Computed properties of NbPtSe4 (P21/m)

This crystal was derived from SnPtSe4 (P21/m; itself made from SnSe2 by substitution) by replacing Sn by Nb.

The geometry is from rev-vdW-DF2 (VASP, 450 eV cutoff) under symmetry constraints.

Computing times, on virtual CPUs of a shared server
Method | k-points | One run
rev-vdW-DF2 (VASP) | 4×9×4 | 3.3 min on 8 CPUs
r2SCAN (VASP) | 4×9×4 | 7.9 min on 8 CPUs
HSE06 (VASP) | 2×5×2 | 15 min on 12 CPUs
One run is the wall time to compute the 12-atom cell from scratch, at fixed geometry with those k-points, plus any analysis of its bands, orbitals and charges, which differs between methods.

The density of states is a broadened average over interpolated bands, and can be 20% or more from the value at the Fermi level itself.

The crystal is monoclinic (P21/m). Its primitive cell in extended XYZ format, in Å:
12
Lattice="8.5722 0 -0.3827 0 3.5972 0 -0.6078 0 8.4278" pbc="T T T"
Se 1.306 0.899 5.136
Se 2.376 2.698 7.646
Se 7.351 2.698 6.627
Se 0.614 0.899 1.418
Se 5.588 0.899 0.399
Se 6.659 2.698 2.909
Se 3.257 2.698 2.742
Se 4.708 0.899 5.303
Nb 0.662 2.698 3.368
Nb 7.303 0.899 4.677
Pt 4.846 2.698 7.083
Pt 3.119 0.899 0.962

Property | rev-vdW-DF2
Formation energy (eV/atom) | −0.573
Volume per atom (Å³) | 21.59
Density of states within 0.4 eV of E_F (states/eV per atom) | 0.41

It has no band gap in rev-vdW-DF2, and the states at the Fermi level are mainly Nb d and Se p.